Relaxed structures: LiTaO3

One point defect at a time was put into LiTaO3: O vacancy; Li-on-Ta antisite; Li interstitial. The perfect cell has 40 atoms. Its lattice was held, and the atoms relaxed.

A neutral O vacancy in LiTaO3 (R3c), 40-atom cell, relaxed in PBE:
39
Lattice="5.1916 -2.9974 4.6406 0 5.9948 4.6406 -5.1916 -2.9974 4.6406" pbc="T T T"
Ta 0.01 -0.012 0.043
Ta -2.585 -1.503 2.37
Ta 2.617 -1.506 2.361
Li 0.007 0.011 3.04
O -1.003 -1.665 3.721
O 2.017 0.011 3.688
O -0.946 1.726 3.729
Ta -0.012 -2.993 4.694
Ta -2.614 1.499 4.686
Ta 2.513 1.535 4.706
Li -2.612 -1.509 5.428
Li 2.597 -1.514 5.384
Li -0.029 3.01 5.425
O -1.576 -3.167 6.033
O 3.619 -3.187 6.039
O 3.567 0.215 5.981
O 0.955 4.709 6.047
O -4.564 -1.554 6.054
O 0.602 -1.558 6.118
O -1.671 0.193 6.065
O 1.084 1.348 6.14
O -1.96 2.941 6.053
Ta -0.053 -0.01 7.019
Ta 5.16 0 6.986
Li 0.048 -3.066 7.685
Li -2.597 1.496 7.723
Li 2.544 1.514 7.747
O -0.618 1.486 8.346
O -0.995 -4.686 8.353
O 1.972 -3.054 8.369
O -3.597 -0.156 8.351
O 1.542 -0.208 8.397
O 4.551 1.447 8.363
O -3.531 3.21 8.368
O 1.666 3.275 8.405
Li -0.007 -0.004 10.031
O 1.018 -1.689 10.686
O -1.938 -0.032 10.683
O 0.955 1.723 10.689

A neutral Li interstitial in LiTaO3 (R3c), 40-atom cell, spin-polarized, relaxed in PBE:
{"group": "R3", "cell": {"a": 10.383, "c": 13.922}, "sites": [["Li", "3a", 0, 0, 0.2415], ["Li", "3a", 0, 0, 0.6869], ["Li", "3a", 0, 0, 0.8387], ["Li", "9b", 0.0005, 0.5012, 0.2272], ["Li", "9b", 0.1658, 0.8308, 0.0598], ["O", "9b", 0.0213, 0.3526, 0.933], ["O", "9b", 0.0239, 0.1717, 0.4294], ["O", "9b", 0.0244, 0.8598, 0.9328], ["O", "9b", 0.0254, 0.6694, 0.433], ["O", "9b", 0.1425, 0.671, 0.9343], ["O", "9b", 0.1564, 0.4858, 0.4334], ["O", "9b", 0.1605, 0.1406, 0.5961], ["O", "9b", 0.1654, 0.019, 0.1027], ["Ta", "3a", 0, 0, 0.0227], ["Ta", "3a", 0, 0, 0.4982], ["Ta", "9b", 0.0036, 0.5026, 0.5111], ["Ta", "9b", 0.169, 0.8296, 0.3401]]}
